Hexagonal KSrSb from first principles

The starting structure is a calculated one from the Alexandria database (agm005658676).

VASP relaxed the cell in r2SCAN, with PBE PAW potentials (K_sv, Sr_sv, Sb), a 520 eV cutoff, Gaussian smearing of 0.02 eV. That geometry also served for the hybrid HSE06 (VASP).

Computing times, on virtual CPUs of a shared AMD EPYC server
Method | k-points | One run
r2SCAN (VASP) | 5×5×4 | not given
SCAN (GPAW) | 5×5×4 | 7.6 min on 2 CPUs
mBEEF (VASP) | 5×5×4 | not given
PBE0-1/3 (VASP) | 3×3×2 | not given
HSE06 (VASP) | 3×3×2 | not given
One run is the wall time to compute the 6-atom cell from scratch, at fixed geometry with those k-points, plus any analysis of its bands, orbitals and charges, which differs between methods.

Spin-orbit coupling is left out of the properties listed below, though the crystal holds Sb. For the thermal conductivity, force constants were fitted to randomly displaced supercells, with k-meshes of their own, for the phonons' Boltzmann equation with three-phonon, four-phonon and isotope scattering. The crystal is perfect, ordered and at its 0 K volume, and conduction and scattering by electrons are left out. With r2SCAN or PBEsol, half of about 90 measured crystals came within a fifth and nine in ten within a factor of 2, not counting the softest and most anharmonic, for which no value is given. Heat that tunnels between modes is added, by Wigner's formula. Where no program gave Born charges under r2SCAN, PBEsol's were used, which in eleven tests changed a value by up to 4%. A learned potential lacks long-range dipole forces, and is typically 10 to 25% from DFT.

Property | r2SCAN | HSE06
Band gap (eV) | 0.93 | 1.05
Formation energy (eV/atom) | −0.975 | n/a
Volume per atom (Å³) | 35.40 | n/a
Mean lattice thermal conductivity at 300 K (W/(m K)) | 1.59 | n/a

In r2SCAN the valence edge is mainly Sb p; the conduction edge is mainly Sr d. PBE0-1/3 typically makes a semiconductor's gap 1.1 eV too wide. The hybrid PBE0-1/3 in the program VASP disagrees on the band gap, giving 2.03 eV. Local-orbital LDA in the program SIESTA disagrees on the band gap, giving 0.39 eV.

At 0 K, r2SCAN finds no imaginary vibration at the zone centre.

data_KSrSb
_symmetry_space_group_name_H-M 'P63/mmc'
_symmetry_Int_Tables_number 194
_cell_length_a 5.837
_cell_length_b 5.837
_cell_length_c 7.2
_cell_angle_alpha 90
_cell_angle_beta 90
_cell_angle_gamma 120
loop_
_atom_site_label
_atom_site_fract_x
_atom_site_fract_y
_atom_site_fract_z
K1 0 0 0
Sr1 0.3333 0.6667 0.25
Sb1 0.6667 0.3333 0.25